Relaxed structures: Cu2ZnSnSe4

In Cu2ZnSnSe4, every Zn atom was replaced by Cd or Hg. Each began in the structure of Cu2ZnSnSe4, and the atoms and the lattice relaxed within its symmetry.

Cu2ZnSnSe4 (I-4), relaxed in r2SCAN (VASP):
{"group": "I-4", "cell": {"a": 5.7, "c": 11.386}, "sites": [["Cu", "2a", 0, 0, 0], ["Cu", "2d", 0, 0.5, 0.75], ["Se", "8g", 0.2333, 0.259, 0.8799], ["Sn", "2c", 0, 0.5, 0.25], ["Zn", "2b", 0, 0, 0.5]]}

Cu2ZnSnSe4 (I-4), relaxed in GAM (VASP):
{"group": "I-4", "cell": {"a": 5.902, "c": 11.736}, "sites": [["Cu", "2a", 0, 0, 0], ["Cu", "2d", 0, 0.5, 0.75], ["Se", "8g", 0.2409, 0.2551, 0.8785], ["Sn", "2c", 0, 0.5, 0.25], ["Zn", "2b", 0, 0, 0.5]]}

Cu2ZnSnSe4 (I-4), relaxed in HSE06 (VASP):
{"group": "I-4", "cell": {"a": 5.731, "c": 11.421}, "sites": [["Cu", "2a", 0, 0, 0], ["Cu", "2d", 0, 0.5, 0.75], ["Se", "8g", 0.239, 0.256, 0.8787], ["Sn", "2c", 0, 0.5, 0.25], ["Zn", "2b", 0, 0, 0.5]]}

Cu2ZnSnSe4 (I-4), relaxed in PBEsol+D3(BJ) (SIESTA):
{"group": "I-4", "cell": {"a": 5.653, "c": 11.342}, "sites": [["Cu", "2a", 0, 0, 0], ["Cu", "2d", 0, 0.5, 0.75], ["Se", "8g", 0.2293, 0.2617, 0.8811], ["Sn", "2c", 0, 0.5, 0.25], ["Zn", "2b", 0, 0, 0.5]]}

Cu2CdSnSe4 (I-4), relaxed in r2SCAN (VASP):
{"group": "I-4", "cell": {"a": 5.802, "c": 11.686}, "sites": [["Cd", "2b", 0, 0, 0.5], ["Cu", "2a", 0, 0, 0], ["Cu", "2d", 0, 0.5, 0.75], ["Se", "8g", 0.2195, 0.244, 0.8735], ["Sn", "2c", 0, 0.5, 0.25]]}

Cu2CdSnSe4 (I-4), relaxed in PBEsol (GPAW):
{"group": "I-4", "cell": {"a": 5.76, "c": 11.601}, "sites": [["Cd", "2b", 0, 0, 0.5], ["Cu", "2a", 0, 0, 0], ["Cu", "2d", 0, 0.5, 0.75], ["Se", "8g", 0.2174, 0.2464, 0.8744], ["Sn", "2c", 0, 0.5, 0.25]]}

Cu2CdSnSe4 (I-4), relaxed in GAM (VASP):
{"group": "I-4", "cell": {"a": 6.004, "c": 12.064}, "sites": [["Cd", "2b", 0, 0, 0.5], ["Cu", "2a", 0, 0, 0], ["Cu", "2d", 0, 0.5, 0.75], ["Se", "8g", 0.2283, 0.2401, 0.8724], ["Sn", "2c", 0, 0.5, 0.25]]}

Cu2CdSnSe4 (I-4), relaxed in HSE06 (VASP):
{"group": "I-4", "cell": {"a": 5.824, "c": 11.74}, "sites": [["Cd", "2b", 0, 0, 0.5], ["Cu", "2a", 0, 0, 0], ["Cu", "2d", 0, 0.5, 0.75], ["Se", "8g", 0.2272, 0.2414, 0.8725], ["Sn", "2c", 0, 0.5, 0.25]]}

Cu2CdSnSe4 (I-4), relaxed in PBEsol+D3(BJ) (SIESTA):
{"group": "I-4", "cell": {"a": 5.737, "c": 11.63}, "sites": [["Cd", "2b", 0, 0, 0.5], ["Cu", "2a", 0, 0, 0], ["Cu", "2d", 0, 0.5, 0.75], ["Se", "8g", 0.2166, 0.2482, 0.8751], ["Sn", "2c", 0, 0.5, 0.25]]}

Cu2HgSnSe4 (I-4), relaxed in r2SCAN (VASP):
{"group": "I-4", "cell": {"a": 5.813, "c": 11.7}, "sites": [["Cu", "2a", 0, 0, 0], ["Cu", "2d", 0, 0.5, 0.75], ["Hg", "2b", 0, 0, 0.5], ["Se", "8g", 0.2165, 0.2422, 0.8727], ["Sn", "2c", 0, 0.5, 0.25]]}

Cu2HgSnSe4 (I-4), relaxed in GAM (VASP):
{"group": "I-4", "cell": {"a": 6.016, "c": 12.12}, "sites": [["Cu", "2a", 0, 0, 0], ["Cu", "2d", 0, 0.5, 0.75], ["Hg", "2b", 0, 0, 0.5], ["Se", "8g", 0.2248, 0.2376, 0.8713], ["Sn", "2c", 0, 0.5, 0.25]]}

Cu2HgSnSe4 (I-4), relaxed in HSE06 (VASP):
{"group": "I-4", "cell": {"a": 5.836, "c": 11.727}, "sites": [["Cu", "2a", 0, 0, 0], ["Cu", "2d", 0, 0.5, 0.75], ["Hg", "2b", 0, 0, 0.5], ["Se", "8g", 0.2257, 0.2404, 0.8721], ["Sn", "2c", 0, 0.5, 0.25]]}

Cu2HgSnSe4 (I-4), relaxed in PBEsol+D3(BJ) (SIESTA):
{"group": "I-4", "cell": {"a": 5.747, "c": 11.662}, "sites": [["Cu", "2a", 0, 0, 0], ["Cu", "2d", 0, 0.5, 0.75], ["Hg", "2b", 0, 0, 0.5], ["Se", "8g", 0.2138, 0.2465, 0.8744], ["Sn", "2c", 0, 0.5, 0.25]]}

Cu2CdSnSe4 (I-4), held on the lattice of Cu2ZnSnSe4, relaxed in r2SCAN (VASP):
{"group": "I-4", "cell": {"a": 5.7, "c": 11.387}, "sites": [["Cd", "2b", 0, 0, 0.5], ["Cu", "2a", 0, 0, 0], ["Cu", "2d", 0, 0.5, 0.75], ["Se", "8g", 0.2178, 0.2449, 0.8738], ["Sn", "2c", 0, 0.5, 0.25]]}

Cu2CdSnSe4 (I-4), held on the lattice of Cu2ZnSnSe4, relaxed in PBEsol (GPAW):
{"group": "I-4", "cell": {"a": 5.666, "c": 11.325}, "sites": [["Cd", "2b", 0, 0, 0.5], ["Cu", "2a", 0, 0, 0], ["Cu", "2d", 0, 0.5, 0.75], ["Se", "8g", 0.2164, 0.2472, 0.8747], ["Sn", "2c", 0, 0.5, 0.25]]}

Cu2CdSnSe4 (I-4), held on the lattice of Cu2ZnSnSe4, relaxed in GAM (VASP):
{"group": "I-4", "cell": {"a": 5.902, "c": 11.737}, "sites": [["Cd", "2b", 0, 0, 0.5], ["Cu", "2a", 0, 0, 0], ["Cu", "2d", 0, 0.5, 0.75], ["Se", "8g", 0.2254, 0.2413, 0.8728], ["Sn", "2c", 0, 0.5, 0.25]]}

Cu2CdSnSe4 (I-4), held on the lattice of Cu2ZnSnSe4, relaxed in HSE06 (VASP):
{"group": "I-4", "cell": {"a": 5.732, "c": 11.422}, "sites": [["Cd", "2b", 0, 0, 0.5], ["Cu", "2a", 0, 0, 0], ["Cu", "2d", 0, 0.5, 0.75], ["Se", "8g", 0.2241, 0.2429, 0.8731], ["Sn", "2c", 0, 0.5, 0.25]]}

Cu2CdSnSe4 (I-4), held on the lattice of Cu2ZnSnSe4, relaxed in PBEsol+D3(BJ) (SIESTA):
{"group": "I-4", "cell": {"a": 5.653, "c": 11.342}, "sites": [["Cd", "2b", 0, 0, 0.5], ["Cu", "2a", 0, 0, 0], ["Cu", "2d", 0, 0.5, 0.75], ["Se", "8g", 0.2156, 0.2487, 0.8753], ["Sn", "2c", 0, 0.5, 0.25]]}
